Relaxed structures: La3Ir3Ga2

Films of La3Ir3Ga2 were cut with (010) or (110) faces. Each has the bulk's composition, and bare surfaces. Indices refer to the conventional cell of the ordered crystal (Cmcm). The in-plane lattice was held at the bulk's, and all atoms relaxed.

La3Ir3Ga2 (Cmcm), relaxed in PBEsol:
{"group": "Cmcm", "cell": {"a": 4.127, "b": 11.825, "c": 14.114}, "sites": [["Ga", "8f", 0, 0.278, 0.5804], ["Ir", "4c", 0, 0.1801, 0.75], ["Ir", "8f", 0, 0.1055, 0.0406], ["La", "4c", 0, 0.1497, 0.25], ["La", "8f", 0, 0.4225, 0.1127]]}

La3Ir3Ga2 (Cmcm), relaxed in r2SCAN+D3(BJ):
{"group": "Cmcm", "cell": {"a": 4.146, "b": 11.857, "c": 14.218}, "sites": [["Ga", "8f", 0, 0.2789, 0.0806], ["Ir", "4c", 0, 0.1815, 0.25], ["Ir", "8f", 0, 0.1067, 0.5404], ["La", "4c", 0, 0.1491, 0.75], ["La", "8f", 0, 0.4222, 0.6125]]}

The (010) surface of La3Ir3Ga2 (Cmcm), 11.8 Å film, relaxed in r2SCAN:
32
Lattice="14.3204 0 0 0 4.1537 0 0 0 22.9885" pbc="T T F"
La 8.638 2.077 6.503
La 12.842 2.077 6.503
Ir 0.561 0 6.971
Ir 6.599 0 6.971
La 3.58 0 7.098
Ir 10.74 0 7.691
Ga 1.201 2.077 8.153
Ga 5.959 2.077 8.153
Ga 8.338 0 8.891
Ga 13.143 0 8.891
Ir 3.58 2.077 9.194
La 10.74 2.077 9.661
Ir 7.701 2.077 10.234
Ir 13.78 2.077 10.234
La 1.621 0 10.532
La 5.539 0 10.532
La 8.781 0 12.456
La 12.699 0 12.456
Ir 0.541 2.077 12.755
Ir 6.619 2.077 12.755
La 3.58 2.077 13.328
Ir 10.74 2.077 13.794
Ga 1.177 0 14.098
Ga 5.983 0 14.098
Ga 8.361 2.077 14.836
Ga 13.119 2.077 14.836
Ir 3.58 0 15.297
La 10.74 0 15.891
Ir 7.721 0 16.018
Ir 13.759 0 16.018
La 1.478 2.077 16.486
La 5.682 2.077 16.486

The (010) surface of La3Ir3Ga2 (Cmcm), 11.8 Å film, relaxed in PBEsol:
32
Lattice="14.1118 0 0 0 4.128 0 0 0 22.9885" pbc="T T F"
La 8.529 2.064 6.561
La 12.638 2.064 6.561
Ir 0.565 0 6.994
Ir 6.491 0 6.994
La 3.528 0 7.183
Ir 10.584 0 7.702
Ga 1.178 2.064 8.209
Ga 5.878 2.064 8.209
Ga 8.217 0 8.908
Ga 12.951 0 8.908
Ir 3.528 2.064 9.286
La 10.584 2.064 9.698
Ir 7.598 2.064 10.255
Ir 13.569 2.064 10.255
La 1.608 0 10.561
La 5.448 0 10.561
La 8.664 0 12.427
La 12.504 0 12.427
Ir 0.542 2.064 12.734
Ir 6.513 2.064 12.734
La 3.528 2.064 13.291
Ir 10.584 2.064 13.702
Ga 1.161 0 14.08
Ga 5.895 0 14.08
Ga 8.233 2.064 14.78
Ga 12.934 2.064 14.78
Ir 3.528 0 15.287
La 10.584 0 15.806
Ir 7.621 0 15.995
Ir 13.547 0 15.995
La 1.474 2.064 16.428
La 5.582 2.064 16.428

The (010) surface of La3Ir3Ga2 (Cmcm), 11.8 Å film, relaxed in r2SCAN+D3(BJ):
32
Lattice="14.2159 0 0 0 4.1458 0 0 0 22.9885" pbc="T T F"
La 8.576 2.073 6.515
La 12.747 2.073 6.515
Ir 0.575 0 6.983
Ir 6.533 0 6.983
La 3.554 0 7.12
Ir 10.662 0 7.704
Ga 1.194 2.073 8.18
Ga 5.914 2.073 8.18
Ga 8.274 0 8.898
Ga 13.05 0 8.898
Ir 3.554 2.073 9.252
La 10.662 2.073 9.685
Ir 7.649 2.073 10.238
Ir 13.675 2.073 10.238
La 1.62 0 10.553
La 5.487 0 10.553
La 8.728 0 12.436
La 12.595 0 12.436
Ir 0.541 2.073 12.75
Ir 6.567 2.073 12.75
La 3.554 2.073 13.304
Ir 10.662 2.073 13.737
Ga 1.166 0 14.09
Ga 5.942 0 14.09
Ga 8.302 2.073 14.809
Ga 13.022 2.073 14.809
Ir 3.554 0 15.284
La 10.662 0 15.868
Ir 7.683 0 16.005
Ir 13.641 0 16.005
La 1.468 2.073 16.473
La 5.64 2.073 16.473

The (110) surface of La3Ir3Ga2 (Cmcm), 7.8 Å film, relaxed in r2SCAN:
32
Lattice="14.3204 0 0 0 6.3401 0 0 0 20.1868" pbc="T T F"
La 8.257 0.086 6.586
La 13.223 0.086 6.586
Ga 1.263 4.081 7.117
Ga 5.898 4.081 7.117
La 10.74 3.135 7.174
Ir 7.533 2.256 7.793
Ir 13.948 2.256 7.793
Ir 3.58 3.279 7.791
Ir 10.74 5.324 8.45
La 3.58 6.08 8.397
Ir 0.65 6.017 8.718
Ir 6.51 6.017 8.718
Ga 8.454 4.298 9.025
Ga 13.027 4.298 9.025
La 1.674 3.092 10.027
La 5.486 3.092 10.027
La 8.834 1.039 10.16
La 12.646 1.039 10.16
Ga 1.294 6.173 11.161
Ga 5.867 6.173 11.161
Ir 7.81 4.454 11.469
Ir 13.67 4.454 11.469
Ir 3.58 5.147 11.737
La 10.74 4.391 11.79
Ir 10.74 0.852 12.396
Ir 0.372 1.875 12.394
Ir 6.788 1.875 12.394
La 3.58 0.996 13.013
Ga 8.423 0.05 13.07
Ga 13.058 0.05 13.07
La 1.097 4.045 13.6
La 6.063 4.045 13.6

The (110) surface of La3Ir3Ga2 (Cmcm), 7.8 Å film, relaxed in PBEsol:
32
Lattice="14.1118 0 0 0 6.2607 0 0 0 20.1868" pbc="T T F"
La 8.357 0.12 6.674
La 12.811 0.12 6.674
Ga 1.213 4.129 7.098
Ga 5.843 4.129 7.098
La 10.584 3.145 7.452
Ir 3.528 3.257 7.698
Ir 7.548 2.379 7.791
Ir 13.619 2.379 7.791
La 3.528 6 8.377
Ir 0.675 6.17 8.533
Ir 6.381 6.17 8.533
Ir 10.584 5.482 8.646
Ga 8.248 4.426 9.203
Ga 12.919 4.426 9.203
La 1.647 2.911 9.914
La 5.409 2.911 9.914
La 8.703 1.168 10.273
La 12.465 1.168 10.273
Ga 1.192 5.914 10.984
Ga 5.864 5.914 10.984
Ir 3.528 4.858 11.541
Ir 7.731 4.17 11.654
Ir 13.436 4.17 11.654
La 10.584 4.34 11.81
Ir 0.493 1.7 12.395
Ir 6.563 1.7 12.395
Ir 10.584 0.823 12.488
La 3.528 0.935 12.735
Ga 8.269 6.211 13.089
Ga 12.899 6.211 13.089
La 1.301 3.96 13.513
La 5.755 3.96 13.513

The (110) surface of La3Ir3Ga2 (Cmcm), 7.8 Å film, relaxed in r2SCAN+D3(BJ):
32
Lattice="14.2159 0 0 0 6.2821 0 0 0 20.1868" pbc="T T F"
La 8.2 0.06 6.57
La 13.124 0.06 6.57
Ga 1.274 4.031 7.11
Ga 5.834 4.031 7.11
La 10.662 3.081 7.176
Ir 7.472 2.226 7.779
Ir 13.852 2.226 7.779
Ir 3.554 3.175 7.802
Ir 10.662 5.286 8.442
La 3.554 6.079 8.365
Ir 0.667 5.971 8.708
Ir 6.441 5.971 8.708
Ga 8.387 4.254 9.031
Ga 12.937 4.254 9.031
La 1.674 3.069 10.034
La 5.434 3.069 10.034
La 8.782 1.024 10.153
La 12.542 1.024 10.153
Ga 1.279 6.121 11.156
Ga 5.829 6.121 11.156
Ir 7.775 4.404 11.478
Ir 13.548 4.404 11.478
Ir 3.554 5.089 11.745
La 10.662 4.296 11.822
Ir 10.662 0.918 12.385
Ir 0.364 1.867 12.407
Ir 6.744 1.867 12.407
La 3.554 1.013 13.011
Ga 8.382 0.062 13.077
Ga 12.942 0.062 13.077
La 1.092 4.033 13.617
La 6.016 4.033 13.617
